Relaxed structures: HgF2

Films of HgF2 with (110) faces were cut to different thicknesses. Each has the bulk's composition, and bare surfaces. The in-plane lattice was held at the bulk's, and all atoms relaxed.

HgF2 (Fm-3m), relaxed in HSE06 (our DFT code):
{"group": "Fm-3m", "cell": {"a": 5.565}, "sites": [["F", "8c", 0.25, 0.25, 0.25], ["Hg", "4a", 0, 0, 0]]}

HgF2 (Fm-3m), relaxed in vdW-DF (SIESTA):
{"group": "Fm-3m", "cell": {"a": 5.723}, "sites": [["F", "8c", 0.25, 0.25, 0.25], ["Hg", "4a", 0, 0, 0]]}

The (110) surface of HgF2 (Fm-3m), 3.9 Å film, relaxed in HSE06 (our DFT code):
6
Lattice="3.9352 0 0 0 5.5652 0 0 0 14.9583" pbc="T T F"
F 0 1.509 6.445
F 0 4.057 6.445
Hg 1.968 2.783 6.765
Hg 0 0 8.193
F 1.968 1.274 8.514
F 1.968 4.291 8.514

The (110) surface of HgF2 (Fm-3m), 3.9 Å film, relaxed in PBEsol (our DFT code):
6
Lattice="3.9167 0 0 0 5.5391 0 0 0 14.9583" pbc="T T F"
F 0 1.498 6.424
F 0 4.041 6.424
Hg 1.958 2.77 6.77
Hg 0 0 8.189
F 1.958 1.272 8.534
F 1.958 4.267 8.534

The (110) surface of HgF2 (Fm-3m), 3.9 Å film, relaxed in r2SCAN (our DFT code):
6
Lattice="3.9225 0 0 0 5.5472 0 0 0 14.9583" pbc="T T F"
F 0 1.499 6.432
F 0 4.048 6.432
Hg 1.961 2.774 6.757
Hg 0 0 8.202
F 1.961 1.274 8.526
F 1.961 4.273 8.526

The (110) surface of HgF2 (Fm-3m), 3.9 Å film, relaxed in vdW-DF (SIESTA):
6
Lattice="4.0466 0 0 0 5.7228 0 0 0 14.9583" pbc="T T F"
F 0 1.529 6.371
F 0 4.194 6.371
Hg 2.023 2.861 6.745
Hg 0 0 8.213
F 2.023 1.332 8.587
F 2.023 4.391 8.587

The (110) surface of HgF2 (Fm-3m), 9.8 Å film, relaxed in HSE06 (our DFT code):
15
Lattice="3.9352 0 0 0 5.5652 0 0 0 20.8333" pbc="T T F"
F 0 1.495 6.463
F 0 4.071 6.463
Hg 1.968 2.783 6.601
Hg 0 0 8.379
F 1.968 1.359 8.469
F 1.968 4.206 8.469
F 0 1.396 10.417
Hg 1.968 2.783 10.417
F 0 4.17 10.417
F 1.968 1.359 12.364
F 1.968 4.206 12.364
Hg 0 0 12.454
Hg 1.968 2.783 14.233
F 0 1.495 14.37
F 0 4.071 14.37

The (110) surface of HgF2 (Fm-3m), 9.8 Å film, relaxed in PBEsol (our DFT code):
15
Lattice="3.9167 0 0 0 5.5391 0 0 0 20.8333" pbc="T T F"
F 0 1.478 6.464
F 0 4.061 6.464
Hg 1.958 2.77 6.619
Hg 0 0 8.389
F 1.958 1.347 8.484
F 1.958 4.192 8.484
F 0 1.386 10.417
Hg 1.958 2.77 10.417
F 0 4.153 10.417
F 1.958 1.347 12.35
F 1.958 4.192 12.35
Hg 0 0 12.445
Hg 1.958 2.77 14.215
F 0 1.478 14.369
F 0 4.061 14.369

The (110) surface of HgF2 (Fm-3m), 9.8 Å film, relaxed in r2SCAN (our DFT code):
15
Lattice="3.9225 0 0 0 5.5472 0 0 0 20.8333" pbc="T T F"
F 0 1.482 6.47
F 0 4.065 6.47
Hg 1.961 2.774 6.611
Hg 0 0 8.391
F 1.961 1.353 8.481
F 1.961 4.194 8.481
F 0 1.387 10.417
Hg 1.961 2.774 10.417
F 0 4.16 10.417
Hg 0 0 12.443
F 1.961 1.353 12.352
F 1.961 4.194 12.352
Hg 1.961 2.774 14.223
F 0 1.482 14.364
F 0 4.065 14.364

The (110) surface of HgF2 (Fm-3m), 9.8 Å film, relaxed in vdW-DF (SIESTA):
15
Lattice="4.0466 0 0 0 5.7228 0 0 0 20.8333" pbc="T T F"
F 0 1.509 6.307
F 0 4.214 6.307
Hg 2.023 2.861 6.487
Hg 0 0 8.321
F 2.023 1.4 8.415
F 2.023 4.322 8.415
F 0 1.43 10.417
Hg 2.023 2.861 10.417
F 0 4.293 10.417
F 2.023 1.4 12.418
F 2.023 4.322 12.418
Hg 0 0 12.512
Hg 2.023 2.861 14.347
F 0 1.509 14.527
F 0 4.214 14.527

The (110) surface of HgF2 (Fm-3m), 15.7 Å film, relaxed in HSE06 (our DFT code):
24
Lattice="3.9352 0 0 0 5.5652 0 0 0 26.7082" pbc="T T F"
F 0 1.494 6.446
F 0 4.071 6.446
Hg 1.968 2.783 6.599
Hg 0 0 8.343
F 1.968 1.362 8.463
F 1.968 4.203 8.463
F 0 1.394 10.388
Hg 1.968 2.783 10.442
F 0 4.171 10.388
Hg 0 0 12.343
F 1.968 1.389 12.38
F 1.968 4.177 12.38
F 0 1.394 14.328
F 0 4.171 14.328
Hg 1.968 2.783 14.365
Hg 0 0 16.266
F 1.968 1.389 16.32
F 1.968 4.177 16.32
F 0 1.421 18.245
F 0 4.145 18.245
Hg 1.968 2.783 18.366
Hg 0 0 20.109
F 1.968 1.288 20.262
F 1.968 4.277 20.262

The (110) surface of HgF2 (Fm-3m), 15.7 Å film, relaxed in PBEsol (our DFT code):
24
Lattice="3.9167 0 0 0 5.5391 0 0 0 26.7082" pbc="T T F"
F 0 1.478 6.461
F 0 4.061 6.461
Hg 1.958 2.77 6.632
Hg 0 0 8.366
F 1.958 1.351 8.493
F 1.958 4.188 8.493
F 0 1.386 10.399
F 0 4.153 10.399
Hg 1.958 2.77 10.456
Hg 0 0 12.347
F 1.958 1.381 12.387
F 1.958 4.158 12.387
F 0 1.388 14.321
F 0 4.151 14.321
Hg 1.958 2.77 14.361
Hg 0 0 16.252
F 1.958 1.383 16.31
F 1.958 4.156 16.31
F 0 1.419 18.215
F 0 4.12 18.215
Hg 1.958 2.77 18.342
Hg 0 0 20.076
F 1.958 1.292 20.247
F 1.958 4.248 20.247

The (110) surface of HgF2 (Fm-3m), 15.7 Å film, relaxed in r2SCAN (our DFT code):
24
Lattice="3.9225 0 0 0 5.5472 0 0 0 26.7082" pbc="T T F"
F 0 1.482 6.462
F 0 4.065 6.462
Hg 1.961 2.774 6.619
Hg 0 0 8.366
F 1.961 1.356 8.486
F 1.961 4.191 8.486
F 0 1.388 10.396
Hg 1.961 2.774 10.45
F 0 4.16 10.396
Hg 0 0 12.348
F 1.961 1.384 12.385
F 1.961 4.163 12.385
F 0 1.39 14.323
F 0 4.158 14.323
Hg 1.961 2.774 14.36
Hg 0 0 16.258
F 1.961 1.386 16.312
F 1.961 4.161 16.312
F 0 1.418 18.222
F 0 4.13 18.222
Hg 1.961 2.774 18.342
Hg 0 0 20.089
F 1.961 1.291 20.246
F 1.961 4.256 20.246

The (110) surface of HgF2 (Fm-3m), 15.7 Å film, relaxed in vdW-DF (SIESTA):
24
Lattice="4.0466 0 0 0 5.7228 0 0 0 26.7082" pbc="T T F"
F 0 1.509 6.197
F 0 4.214 6.197
Hg 2.023 2.861 6.396
Hg 0 0 8.193
F 2.023 1.403 8.32
F 2.023 4.32 8.32
F 0 1.431 10.293
F 0 4.292 10.293
Hg 2.023 2.861 10.355
Hg 0 0 12.311
F 2.023 1.428 12.353
F 2.023 4.294 12.353
F 0 1.433 14.355
Hg 2.023 2.861 14.398
F 0 4.29 14.355
Hg 0 0 16.353
F 2.023 1.431 16.415
F 2.023 4.292 16.415
F 0 1.459 18.388
F 0 4.264 18.388
Hg 2.023 2.861 18.515
Hg 0 0 20.312
F 2.023 1.353 20.511
F 2.023 4.37 20.511

The (110) surface of HgF2 (Fm-3m), 21.5 Å film, relaxed in HSE06 (our DFT code):
33
Lattice="3.9352 0 0 0 5.5652 0 0 0 32.5832" pbc="T T F"
F 0 1.494 6.432
F 0 4.071 6.432
Hg 1.968 2.783 6.584
Hg 0 0 8.331
F 1.968 1.362 8.448
F 1.968 4.203 8.448
F 0 1.393 10.376
Hg 1.968 2.783 10.423
F 0 4.172 10.376
Hg 0 0 12.339
F 1.968 1.388 12.363
F 1.968 4.177 12.363
F 0 1.39 14.322
Hg 1.968 2.783 14.33
F 0 4.175 14.322
Hg 0 0 16.292
F 1.968 1.39 16.292
F 1.968 4.175 16.292
F 0 1.39 18.262
Hg 1.968 2.783 18.253
F 0 4.175 18.262
Hg 0 0 20.245
F 1.968 1.388 20.22
F 1.968 4.177 20.22
F 0 1.393 22.207
Hg 1.968 2.783 22.16
F 0 4.172 22.207
F 1.968 1.362 24.135
F 1.968 4.203 24.135
Hg 0 0 24.252
Hg 1.968 2.783 25.999
F 0 1.494 26.151
F 0 4.071 26.151

The (110) surface of HgF2 (Fm-3m), 21.5 Å film, relaxed in PBEsol (our DFT code):
33
Lattice="3.9167 0 0 0 5.5391 0 0 0 32.5832" pbc="T T F"
F 0 1.478 6.462
F 0 4.061 6.462
Hg 1.958 2.77 6.631
Hg 0 0 8.369
F 1.958 1.35 8.493
F 1.958 4.189 8.493
F 0 1.386 10.401
F 0 4.153 10.401
Hg 1.958 2.77 10.451
Hg 0 0 12.357
F 1.958 1.38 12.383
F 1.958 4.159 12.383
F 0 1.384 14.33
Hg 1.958 2.77 14.34
F 0 4.155 14.33
Hg 0 0 16.292
F 1.958 1.383 16.292
F 1.958 4.156 16.292
Hg 1.958 2.77 18.243
F 0 1.384 18.253
F 0 4.155 18.253
Hg 0 0 20.226
F 1.958 1.38 20.201
F 1.958 4.159 20.201
Hg 1.958 2.77 22.132
F 0 1.386 22.182
F 0 4.153 22.182
F 1.958 1.35 24.091
F 1.958 4.189 24.091
Hg 0 0 24.214
Hg 1.958 2.77 25.952
F 0 1.478 26.122
F 0 4.061 26.122

The (110) surface of HgF2 (Fm-3m), 21.5 Å film, relaxed in r2SCAN (our DFT code):
33
Lattice="3.9225 0 0 0 5.5472 0 0 0 32.5832" pbc="T T F"
F 0 1.482 6.458
F 0 4.065 6.458
Hg 1.961 2.774 6.613
Hg 0 0 8.364
F 1.961 1.356 8.481
F 1.961 4.191 8.481
F 0 1.387 10.393
Hg 1.961 2.774 10.441
F 0 4.16 10.393
Hg 0 0 12.353
F 1.961 1.383 12.377
F 1.961 4.164 12.377
F 0 1.386 14.328
Hg 1.961 2.774 14.336
F 0 4.162 14.328
Hg 0 0 16.292
F 1.961 1.385 16.292
F 1.961 4.162 16.292
Hg 1.961 2.774 18.247
F 0 1.386 18.256
F 0 4.162 18.256
Hg 0 0 20.23
F 1.961 1.383 20.207
F 1.961 4.164 20.207
Hg 1.961 2.774 22.142
F 0 1.387 22.19
F 0 4.16 22.19
F 1.961 1.356 24.102
F 1.961 4.191 24.102
Hg 0 0 24.219
Hg 1.961 2.774 25.97
F 0 1.482 26.125
F 0 4.065 26.125

The (110) surface of HgF2 (Fm-3m), 21.5 Å film, relaxed in vdW-DF (SIESTA):
33
Lattice="4.0466 0 0 0 5.7228 0 0 0 32.5832" pbc="T T F"
F 0 1.509 6.09
F 0 4.214 6.09
Hg 2.023 2.861 6.287
Hg 0 0 8.087
F 2.023 1.403 8.212
F 2.023 4.32 8.212
F 0 1.43 10.189
Hg 2.023 2.861 10.244
F 0 4.293 10.189
Hg 0 0 12.215
F 2.023 1.428 12.243
F 2.023 4.295 12.243
F 0 1.429 14.26
Hg 2.023 2.861 14.271
F 0 4.294 14.26
Hg 0 0 16.292
F 2.023 1.43 16.292
F 2.023 4.293 16.292
F 0 1.429 18.323
Hg 2.023 2.861 18.312
F 0 4.294 18.323
F 2.023 1.428 20.34
F 2.023 4.295 20.34
Hg 0 0 20.368
Hg 2.023 2.861 22.339
F 0 1.43 22.394
F 0 4.293 22.394
F 2.023 1.403 24.371
F 2.023 4.32 24.371
Hg 0 0 24.496
Hg 2.023 2.861 26.296
F 0 1.509 26.493
F 0 4.214 26.493
